Magnetic moments of Pr12Ni6Pb (Im-3)

The starting structure is Materials Project mp-1210858.

Method
VASP relaxed the atoms and the lattice in PBE, with PBE PAW potentials (Ni_pv, Pr_3, Pb_d), a 520 eV cutoff, Gaussian smearing of 0.1 eV and 4×4×4 k-points along the computed cell's own vectors. The spins are collinear and spin–orbit coupling is left out, so no moment has an orbital part. An atom's moment is the part within a sphere round it, so the atoms' moments needn't add up to the cell's.

Computing times, on virtual CPUs of a shared Intel Xeon server
Method | k-points | Work | Runs | Total CPU time
PBE (VASP) | 4×4×4 | 1 cell of 19 atoms, relaxed | 4 | 6.5 h
A total includes any relaxation, mostly from another method's geometry, and further runs for band edges, spin states, other properties or references, whose cells and meshes can differ.

The 4f electrons of Pr are frozen in the core, as in Pr³⁺, so no computed moment includes theirs. By Hund's rules the free ion has 3.2 μB, from spin and orbit together, and a crystal's field can lower that. The PBE formation energy is against the pure elements, each relaxed by the same method, and has no fitted corrections. In a test on known compounds, such values lay typically 0.05 eV per atom from measured enthalpies, and over 0.18 in one case of ten. It doesn't show whether the crystal is stable against other compounds.

Results
Net spin moment of the 19-atom cell, without the 4f electrons of Pr: PBE gives 0.00 μB
Formation energy: PBE gives −0.273 eV/atom
Volume: PBE gives 27.56 Å³ per atom

In PBE the state given has no atom with a moment of 0.1 μB or more, and no gap or one of under 0.1 eV. Its spins started with sizes of 1.5 μB on Ni. The crystal was first relaxed from a start with parallel spins, and two other patterns of signs were then tried at that geometry. Both ended with much the same moments as the first. An order that wasn't tried may lie lower. The relaxation kept the symmetry of the atoms and their starting spins. Any distortions of under 0.02 Å were then averaged out.

Structure
The crystal is cubic (Im-3). Its 19-atom cell in JSON:
{"lattice_angstrom": [[-5.0778, 5.0778, 5.0778], [5.0778, -5.0778, 5.0778], [5.0778, 5.0778, -5.0778]], "species": ["Ni", "Ni", "Ni", "Ni", "Ni", "Ni", "Pr", "Pr", "Pr", "Pr", "Pr", "Pr", "Pr", "Pr", "Pr", "Pr", "Pr", "Pr", "Pb"], "fractional": [[0.8794, 0.3794, 0.5], [0.1206, 0.6206, 0.5], [0.3794, 0.5, 0.8794], [0.6206, 0.5, 0.1206], [0.5, 0.8794, 0.3794], [0.5, 0.1206, 0.6206], [0.814, 0.692, 0.506], [0.186, 0.308, 0.494], [0.186, 0.692, 0.878], [0.814, 0.308, 0.122], [0.692, 0.506, 0.814], [0.308, 0.494, 0.186], [0.692, 0.878, 0.186], [0.308, 0.122, 0.814], [0.506, 0.814, 0.692], [0.494, 0.186, 0.308], [0.122, 0.814, 0.308], [0.878, 0.186, 0.692], [0.0, 0.0, 0.0]]}

Spin moments in μB, without the 4f electrons of Pr, in the same order of atoms:
PBE: 0.00 0.00 0.00 0.00 0.00 0.00 0.00 0.00 0.00 0.00 0.00 0.00 0.00 0.00 0.00 0.00 0.00 0.00 0.00